Crystal record: HIrSSe (R3m)

The starting structure is a calculated one from the Alexandria database (agm005191501).

Structure relaxed by HSE06 in the program VASP. Relaxed separately: r2SCAN (VASP) and the machine-learned potential MACE-MPA-0.

Computing times, on virtual CPUs of a shared Intel Xeon server
Method | k-points | One run
HSE06 (VASP) | 6×6×6 | not given
r2SCAN (VASP) | 9×9×9 | not given
MS2 (GPAW) | 9×9×9 | 3.3 min on 4 CPUs
MS-PBEl (VASP) | 9×9×9 | not given
PBE0 (VASP) | 4×4×4 | not given
MACE-MPA-0 | n/a | under 1 s on 1 CPU
One run is the wall time to compute the 4-atom cell from scratch, at fixed geometry with those k-points, plus any analysis of its bands, orbitals and charges, which differs between methods. Semilocal runs correct the energies, forces and stresses of HSE06 (VASP) and PBE0 (VASP) for a coarse k-mesh, and a single run's time leaves them out.

Spin-orbit coupling is left out of the properties listed below, though the crystal holds Ir. The formation energy's elemental references include the S8 molecule.

The crystal is trigonal (R3m). Its primitive cell in JSON:
{"lattice_angstrom": [[3.1961, -1.8453, -0.0216], [3.1961, 1.8453, -0.0216], [-2.0883, 0.0, 6.3062]], "species": ["H", "S", "Se", "Ir"], "fractional": [[0.5407, 0.5407, 0.6195], [0.6128, 0.6128, 0.8358], [0.4025, 0.4025, 0.2051], [0.0003, 0.0003, 0.9983]]}

Ir has 3 S at 2.36 and 3 Se at 2.50 Å.

Property | HSE06 | r2SCAN | MACE-MPA-0
Band gap (eV) | 2.53 | 1.65 | n/a
Formation energy (eV/atom) | −0.430 | −0.337 | −0.294
Volume per atom (Å³) | 18.56 | 18.58 | 19.21
Bulk modulus (GPa) | n/a | n/a | 44
Harmonic-mean electron mass (m_e) | n/a | 0.450 | n/a
Harmonic-mean hole mass (m_e) | n/a | 1.06 | n/a

In HSE06 the gap is indirect; the valence edge is mainly Ir d and Se p. PBE0 typically makes a semiconductor's gap 0.5 eV too wide. The hybrid PBE0 in the program VASP disagrees on the band gap, giving 3.28 eV.

At 0 K, PBEsol in the program Quantum ESPRESSO finds no imaginary vibration at the zone centre, though local-orbital vdW-DF2 in the program SIESTA finds almost no stiffness against one strain.